PbSnI6 (R3)

The starting structure is that of BiI3 (R-3), with Bi replaced by equal parts of Pb and Sn in one ordered arrangement.

How was it computed?
PBE+D3(BJ): plane-wave DFT (GPAW), gave the structure
HSE03: hybrid DFT (VASP), at the PBE+D3(BJ) geometry

Computing times, on virtual CPUs of a shared server
Method | k-points | One run
PBE+D3(BJ) (GPAW) | 4×4×4 | 2 min on 2 CPUs
r2SCAN+rVV10 (VASP) | 4×4×4 | not given
HSE03 (VASP) | 3×3×3 | not given
One run is the wall time to compute the 8-atom cell from scratch, at fixed geometry with those k-points, plus any analysis of its bands, orbitals and charges, which differs between methods.

The HSE03 k-mesh misses a band edge, which was reached by a step of 0.13 eV along the PBE+D3(BJ) bands. Spin-orbit coupling is left out of the properties listed below, though the crystal holds I and Pb. The formation energy's elemental references include the I2 molecule.

Where are the atoms?
The crystal is trigonal (R3). Its primitive cell in JSON:
{"lattice_angstrom": [[3.7806, 2.1827, 6.5974], [-3.7806, 2.1827, 6.5974], [0.0, -4.3655, 6.5974]], "species": ["Sn", "I", "I", "I", "I", "I", "I", "Pb"], "fractional": [[0.3338, 0.3338, 0.3338], [0.4332, 0.7255, 0.1077], [0.1077, 0.4332, 0.7255], [0.2084, 0.9582, 0.574], [0.9582, 0.574, 0.2084], [0.574, 0.2084, 0.9582], [0.7255, 0.1077, 0.4332], [0.6591, 0.6591, 0.6591]]}

What does the calculation predict?
Band gap (eV): PBE+D3(BJ) gives 0.63, HSE03 gives 1.09
Formation energy (eV/atom): PBE+D3(BJ) gives −0.768
Volume per atom (Å³): PBE+D3(BJ) gives 40.83
Bulk modulus (GPa): PBE+D3(BJ) gives 12

In PBE+D3(BJ) the gap is indirect; the valence edge is mainly I p; the conduction edge is mainly I p and Sn s. The machine-learned potential PET-OMAD-S+D3(BJ) disagrees on the volume per atom, giving 36.69 Å³. Local-orbital PBE+D3 in the program CP2K disagrees on the volume per atom, giving 43.70 Å³.

What is known of its stability?
At 0 K, PBE+D3(BJ) finds no imaginary vibration at the zone centre.